Trigonal Ba3TiV2O9 from first principles

The starting structure is that of Ba3TiFe2O9 (P-3m1), with Fe replaced by V.

Method
VASP relaxed the atoms and the lattice in PBE+U, with PBE PAW potentials (O, Ti_pv, V_pv, Ba_sv_GW), a 520 eV cutoff, Gaussian smearing of 0.05 eV, U = 3.25 eV on V d and 5×5×2 k-points along the computed cell's own vectors. r2SCAN was run once at that geometry, with no U, from the same starting spins. The spins are collinear and spin–orbit coupling is left out, so no moment has an orbital part. An atom's moment is the part within a sphere round it, so the atoms' moments needn't add up to the cell's. In a test, such moments on V to Ni lay typically 0.2 to 0.4 μB from measured ordered moments. In a test, a search of spin orders like the one below ended with antiparallel spins for three in four known antiferromagnets, and with parallel ones for seven in eight ferromagnets.

Computing times, on virtual CPUs of a shared Intel Xeon server
Method | k-points | Work | Runs | Total CPU time
PBE+U (VASP) | 5×5×2 | 1 cell of 30 atoms, relaxed | 10 | 13 h
r2SCAN (VASP) | 5×5×2 | 1 cell of 30 atoms, fixed geometry | 1 | 1.7 h
A total includes any relaxation, mostly from another method's geometry, and further runs for band edges, spin states, other properties or references, whose cells and meshes can differ.

The PBE+U formation energy is against the pure elements, each relaxed by the same method but with no U on V. It includes the fitted corrections of Wang et al. (2021) that the Materials Project uses: −0.687 eV for each O and −1.700 eV for each V. In a test on known compounds, such values lay typically 0.05 eV per atom from measured enthalpies, and over 0.18 in one case of ten. It doesn't show whether the crystal is stable against other compounds.

Structure
The crystal is trigonal (P-3m1). Its 30-atom cell in POSCAR format:
Ba3TiV2O9
1.0
5.767 0 0
-2.8835 4.9943 0
0 0 13.9601
O Ti V Ba
18 2 4 6
Direct
0.6694 0.8347 0.4206
0.1653 0.8347 0.4206
0.1653 0.3306 0.4206
0.3306 0.1653 0.5794
0.8347 0.1653 0.5794
0.8347 0.6694 0.5794
0.3469 0.1734 0.9155
0.8266 0.1734 0.9155
0.8266 0.6531 0.9155
0.6531 0.8266 0.0845
0.1734 0.8266 0.0845
0.1734 0.3469 0.0845
0.0362 0.5181 0.2498
0.4819 0.5181 0.2498
0.4819 0.9638 0.2498
0.9638 0.4819 0.7502
0.5181 0.4819 0.7502
0.5181 0.0362 0.7502
0.6667 0.3333 0.6546
0.3333 0.6667 0.3454
0.3333 0.6667 0.1502
0.6667 0.3333 0.8498
0 0 0.5
0 0 0
0.6667 0.3333 0.4052
0.3333 0.6667 0.5948
0.3333 0.6667 0.9007
0.6667 0.3333 0.0993
0 0 0.2518
0 0 0.7482

Spin moments in μB, in the same order of atoms:
PBE+U: −0.01 −0.01 −0.01 −0.01 −0.01 −0.01 −0.05 −0.05 −0.05 −0.05 −0.05 −0.05 −0.01 −0.01 −0.01 −0.01 −0.01 −0.01 0.02 0.02 0.43 0.43 0.99 2.23 0.00 0.00 0.00 0.00 0.00 0.00
r2SCAN: −0.02 −0.02 −0.02 −0.02 −0.02 −0.02 −0.04 −0.04 −0.04 −0.04 −0.04 −0.04 0.00 0.00 0.00 0.00 0.00 0.00 0.04 0.04 0.48 0.48 0.98 2.01 0.00 0.00 0.00 0.00 0.00 0.00

Results
Property | Method and value
Net spin moment of the 30-atom cell | PBE+U gives 4.00 μB, r2SCAN gives 4.00 μB
Formation energy | PBE+U gives −3.090 eV/atom
Volume | PBE+U gives 13.40 Å³ per atom

In PBE+U the state given has parallel spins, and a gap at the computed k-points. Its spins started with sizes of 0.6 μB on Ti and 3 μB on V. The crystal was first relaxed from a start with parallel spins, and two other patterns of signs were then tried at that geometry. The first state is the one given. The nearest other had antiparallel spins that don't cancel, with a net moment of 2.00 μB for this cell, and lay within 1 meV per atom of V of it, above or below. So small a difference leaves the true order open. The relaxation kept the symmetry of the atoms and their starting spins. Any distortions of under 0.02 Å were then averaged out.